Relaxed structures: La2Ir2Ni

Biaxial strain was applied to La2Ir2Ni in the (001) plane. Positive strain is tensile. Indices refer to the conventional cell of the ordered crystal (Immm). The atoms and the rest of the lattice relaxed, so that the only stress is the imposed one.

La2Ir2Ni (Immm), relaxed in HSE06:
{"group": "Immm", "cell": {"a": 4.291, "b": 5.683, "c": 8.54}, "sites": [["Ir", "4g", 0, 0.2426, 0], ["La", "4i", 0, 0, 0.3029], ["Ni", "2b", 0, 0.5, 0.5]]}

La2Ir2Ni (Immm), +1.5% biaxial strain in the (001) plane, relaxed in r2SCAN:
{"group": "Immm", "cell": {"a": 4.342, "b": 5.76, "c": 8.535}, "sites": [["Ir", "4g", 0, 0.2408, 0], ["La", "4i", 0, 0, 0.3031], ["Ni", "2b", 0, 0.5, 0.5]]}

La2Ir2Ni (Immm), +1.5% biaxial strain in the (001) plane, relaxed in PBEsol:
{"group": "Immm", "cell": {"a": 4.324, "b": 5.667, "c": 8.44}, "sites": [["Ir", "4g", 0, 0.2441, 0], ["La", "4i", 0, 0, 0.3024], ["Ni", "2b", 0, 0.5, 0.5]]}

La2Ir2Ni (Immm), +1.5% biaxial strain in the (001) plane, relaxed in r2SCAN+rVV10:
{"group": "Immm", "cell": {"a": 4.326, "b": 5.732, "c": 8.489}, "sites": [["Ir", "4g", 0, 0.2417, 0], ["La", "4i", 0, 0, 0.303], ["Ni", "2b", 0, 0.5, 0.5]]}

La2Ir2Ni (Immm), +1.5% biaxial strain in the (001) plane, relaxed in HSE06:
{"group": "Immm", "cell": {"a": 4.355, "b": 5.769, "c": 8.441}, "sites": [["Ir", "4g", 0, 0.2416, 0], ["La", "4i", 0, 0, 0.3012], ["Ni", "2b", 0, 0.5, 0.5]]}

La2Ir2Ni (Immm), +3% biaxial strain in the (001) plane, relaxed in r2SCAN:
{"group": "Immm", "cell": {"a": 4.406, "b": 5.845, "c": 8.433}, "sites": [["Ir", "4g", 0, 0.2396, 0], ["La", "4i", 0, 0, 0.3016], ["Ni", "2b", 0, 0.5, 0.5]]}

La2Ir2Ni (Immm), +3% biaxial strain in the (001) plane, relaxed in PBEsol:
{"group": "Immm", "cell": {"a": 4.388, "b": 5.75, "c": 8.338}, "sites": [["Ir", "4g", 0, 0.2436, 0], ["La", "4i", 0, 0, 0.3013], ["Ni", "2b", 0, 0.5, 0.5]]}

La2Ir2Ni (Immm), +3% biaxial strain in the (001) plane, relaxed in r2SCAN+rVV10:
{"group": "Immm", "cell": {"a": 4.39, "b": 5.817, "c": 8.388}, "sites": [["Ir", "4g", 0, 0.2407, 0], ["La", "4i", 0, 0, 0.3016], ["Ni", "2b", 0, 0.5, 0.5]]}

La2Ir2Ni (Immm), +3% biaxial strain in the (001) plane, relaxed in HSE06:
{"group": "Immm", "cell": {"a": 4.42, "b": 5.854, "c": 8.354}, "sites": [["Ir", "4g", 0, 0.2403, 0], ["La", "4i", 0, 0, 0.2997], ["Ni", "2b", 0, 0.5, 0.5]]}

La2Ir2Ni (Immm), +4.5% biaxial strain in the (001) plane, relaxed in r2SCAN:
{"group": "Immm", "cell": {"a": 4.47, "b": 5.93, "c": 8.346}, "sites": [["Ir", "4g", 0, 0.2381, 0], ["La", "4i", 0, 0, 0.3001], ["Ni", "2b", 0, 0.5, 0.5]]}

La2Ir2Ni (Immm), +4.5% biaxial strain in the (001) plane, relaxed in PBEsol:
{"group": "Immm", "cell": {"a": 4.452, "b": 5.834, "c": 8.244}, "sites": [["Ir", "4g", 0, 0.2428, 0], ["La", "4i", 0, 0, 0.3001], ["Ni", "2b", 0, 0.5, 0.5]]}

La2Ir2Ni (Immm), +4.5% biaxial strain in the (001) plane, relaxed in r2SCAN+rVV10:
{"group": "Immm", "cell": {"a": 4.454, "b": 5.902, "c": 8.3}, "sites": [["Ir", "4g", 0, 0.2394, 0], ["La", "4i", 0, 0, 0.3003], ["Ni", "2b", 0, 0.5, 0.5]]}

La2Ir2Ni (Immm), +4.5% biaxial strain in the (001) plane, relaxed in HSE06:
{"group": "Immm", "cell": {"a": 4.484, "b": 5.939, "c": 8.277}, "sites": [["Ir", "4g", 0, 0.2385, 0], ["La", "4i", 0, 0, 0.2983], ["Ni", "2b", 0, 0.5, 0.5]]}

La2Ir2Ni (Immm), +4.5% biaxial strain in the (001) plane, other dimensions held, relaxed in r2SCAN:
{"group": "Immm", "cell": {"a": 4.47, "b": 5.93, "c": 8.652}, "sites": [["Ir", "4g", 0, 0.2339, 0], ["La", "4i", 0, 0, 0.3024], ["Ni", "2b", 0, 0.5, 0.5]]}

La2Ir2Ni (Immm), +4.5% biaxial strain in the (001) plane, other dimensions held, relaxed in PBEsol:
{"group": "Immm", "cell": {"a": 4.452, "b": 5.834, "c": 8.556}, "sites": [["Ir", "4g", 0, 0.2394, 0], ["La", "4i", 0, 0, 0.3015], ["Ni", "2b", 0, 0.5, 0.5]]}

La2Ir2Ni (Immm), +4.5% biaxial strain in the (001) plane, other dimensions held, relaxed in r2SCAN+rVV10:
{"group": "Immm", "cell": {"a": 4.454, "b": 5.902, "c": 8.605}, "sites": [["Ir", "4g", 0, 0.2356, 0], ["La", "4i", 0, 0, 0.3023], ["Ni", "2b", 0, 0.5, 0.5]]}

La2Ir2Ni (Immm), +4.5% biaxial strain in the (001) plane, other dimensions held, relaxed in HSE06:
{"group": "Immm", "cell": {"a": 4.484, "b": 5.939, "c": 8.54}, "sites": [["Ir", "4g", 0, 0.2355, 0], ["La", "4i", 0, 0, 0.2996], ["Ni", "2b", 0, 0.5, 0.5]]}
